Relaxed structures: Cr2O3

In Cr2O3, one O atom in 24 was replaced by P or Cl. All runs used one cell of 40 atoms, in which the atoms and the lattice relaxed.

P substituting for O in Cr2O3 (R-3c), 1 in 24, spin-polarized, relaxed in PBEsol:
40
Lattice="0.0302 5.5916 -4.5571 4.8826 2.8828 4.6344 4.8802 -2.8462 -4.6553" pbc="T T T"
Cr 4.886 2.741 -7.07
O 4.123 1.445 -5.76
O 6.413 2.781 -5.756
O 4.098 4.033 -5.773
Cr 4.884 -0.06 -4.818
Cr 7.344 4.196 -4.755
Cr 2.456 4.168 -4.707
Cr 4.892 2.774 -4.446
O 5.645 -1.456 -3.562
O 3.33 -0.072 -3.527
O 5.67 1.24 -3.517
O 8.107 5.534 -3.457
O 3.243 2.859 -3.393
O 8.1 2.912 -3.435
O 0.919 4.192 -3.428
O 5.797 4.223 -3.45
O 3.204 5.519 -3.383
Cr 7.311 1.43 -2.455
Cr 2.463 1.331 -2.441
Cr 4.905 5.656 -2.417
Cr 4.867 -0.173 -2.312
Cr 2.432 4.228 -2.118
Cr 7.334 4.254 -2.14
O 6.585 0.053 -1.227
O 8.836 1.429 -1.164
O 1.659 2.723 -1.158
O 1.667 0.08 -1.126
O 6.586 2.815 -1.113
O 4.101 4.382 -1.112
O 6.427 5.652 -1.096
O 4.14 6.978 -1.109
P 4.265 1.322 -1.004
Cr 4.947 3.078 0.001
Cr 7.31 1.426 0.111
Cr 2.436 1.483 0.143
Cr 4.886 5.67 0.203
O 5.689 1.594 1.203
O 3.352 2.914 1.199
O 5.661 4.318 1.308
Cr 4.89 2.89 2.5

Cl substituting for O in Cr2O3 (R-3c), 1 in 24, spin-polarized, relaxed in PBEsol:
40
Lattice="-0.0001 5.5894 -4.583 4.8882 2.8476 4.6512 4.8881 -2.8476 -4.6511" pbc="T T T"
Cr 4.856 2.718 -7.061
O 4.106 1.43 -5.761
O 6.408 2.758 -5.77
O 4.105 4.047 -5.761
Cr 4.883 -0.06 -4.811
Cr 2.433 4.178 -4.741
Cr 7.321 4.164 -4.739
Cr 4.888 2.756 -4.457
O 5.608 -1.489 -3.577
O 3.363 -0.066 -3.491
O 5.692 1.232 -3.507
O 3.198 2.865 -3.457
O 8.09 2.879 -3.43
O 0.899 4.192 -3.437
O 5.781 4.192 -3.437
O 3.198 5.519 -3.418
O 8.09 5.504 -3.445
Cr 2.379 1.361 -2.518
Cr 7.33 1.385 -2.447
Cr 4.888 5.628 -2.417
Cr 4.992 -0.225 -2.307
Cr 2.433 4.206 -2.133
Cr 7.322 4.219 -2.135
O 6.591 0.029 -1.193
O 1.672 0.09 -1.145
Cl 4.17 1.398 -1.145
O 8.843 1.397 -1.145
O 1.671 2.705 -1.146
O 6.592 2.765 -1.098
O 4.105 4.337 -1.114
O 6.408 5.626 -1.104
O 4.106 6.954 -1.114
Cr 4.993 3.02 0.016
Cr 2.379 1.433 0.226
Cr 7.33 1.41 0.155
Cr 4.856 5.665 0.186
O 5.692 1.563 1.215
O 3.363 2.86 1.2
O 5.608 4.285 1.287
Cr 4.883 2.854 2.52
